Crystal record: NbW2C2 (R-3m)

This crystal was derived from TiV2C2 (R-3m) by replacing Ti by Hf, then replacing Hf by Nb, then replacing V by W.

Our DFT code relaxed the cell in r2SCAN, with our DFT code's soft PAW datasets, plane waves to 500 eV, Gaussian smearing of 0.1 eV. A copy was also relaxed with the hybrid HSE06 (our DFT code) and PBEsol (our DFT code).

Computing times, on virtual CPUs of a shared AMD EPYC server
Method | k-points | One run
r2SCAN (our DFT code) | 15×15×15 | 61 s on 1 CPU
r2SCAN (VASP) | 15×15×15 | not given
PBEsol (our DFT code) | 15×15×15 | 43 s on 1 CPU
r2SCAN+SOC (our DFT code) | 15×15×15 | 71 s on 2 CPUs
OFR2 (VASP) | 15×15×15 | not given
HSE06 (our DFT code) | 12×12×12 | 33 s on 8 CPUs
RPA@r2SCAN (VASP) | n/a | not given
PBEsol+DMFT (w2dynamics) | 12×12×12 | not given
One run is the wall time to compute the 5-atom cell from scratch, at fixed geometry with those k-points, plus any analysis of its bands, orbitals and charges, which differs between methods. The RPA's time for a cell covers about twenty starts of its program, on the primitive cell and several k-meshes, which count as one run. DMFT's k-points and times are for primitive cells, which can have fewer atoms, and one run covers its bands and all the iterations of its loop.

The formation energy's elemental references include diamond-cubic C. HSE06 tends to make a metal's bands too wide and its moments too large, so a GGA is often nearer to measurement. The density of states is a broadened average over interpolated bands, and can be 20% or more from the value at the Fermi level itself.

data_NbW2C2
_symmetry_space_group_name_H-M 'R-3m'
_symmetry_Int_Tables_number 166
_cell_length_a 3.059
_cell_length_b 3.059
_cell_length_c 22.148
_cell_angle_alpha 90
_cell_angle_beta 90
_cell_angle_gamma 120
loop_
_atom_site_label
_atom_site_fract_x
_atom_site_fract_y
_atom_site_fract_z
C1 0 0 0.395
Nb1 0 0 0
W1 0 0 0.2192

Property | r2SCAN | HSE06 | PBEsol
Formation energy (eV/atom) | −0.270 | −0.258 | −0.283
Volume per atom (Å³) | 11.97 | 11.80 | 11.78
Bulk modulus (GPa) | n/a | 342 | 331
Density of states at E_F (states/eV per atom) | 0.40 | 0.31 | 0.41
Shear modulus (GPa) | n/a | 164 | 166
Debye temperature from elasticity (K) | n/a | 506 | 509

It has no band gap in r2SCAN, and the states at the Fermi level are mainly W d and Nb d. It has none in HSE06 either. The machine-learned potential PET-OMAD-S disagrees on the shear modulus, giving 78 GPa. Dynamical mean-field theory (PBEsol+DMFT in w2dynamics; U = 3 eV and J = 0.48 eV on Nb d) describes the paramagnet at 600 K. Such results depend on U and J. The paramagnet is a Fermi liquid. It has a mass enhancement of 1.0 and no large unscreened d moment.

At 0 K, r2SCAN finds no imaginary vibration at the zone centre. The RPA's numerical error is about 5 meV per atom in a crystal with a clear gap and 15 in one without, or at times three times that, so it doesn't resolve smaller differences. In RPA@r2SCAN (VASP), at the r2SCAN geometry, this crystal's formation energy from the elements is −0.254 eV/atom.